Relaxed structures: MoReS3Se

In MoReS3Se, every Mo atom was replaced by W or Pt. Each began in the structure of MoReS3Se, and the atoms and the lattice relaxed within its symmetry.

PtReS3Se (P3m1), unstable to distortion according to a learned potential, relaxed in PBE+D3(BJ) (GPAW):
{"group": "P3m1", "cell": {"a": 3.276, "c": 11.688}, "sites": [["Pt", "1c", "2/3", "1/3", 0.2682], ["Re", "1b", "1/3", "2/3", 0.7426], ["S", "1b", "1/3", "2/3", 0.3922], ["S", "1c", "2/3", "1/3", 0.615], ["S", "1c", "2/3", "1/3", 0.8681], ["Se", "1b", "1/3", "2/3", 0.1138]]}
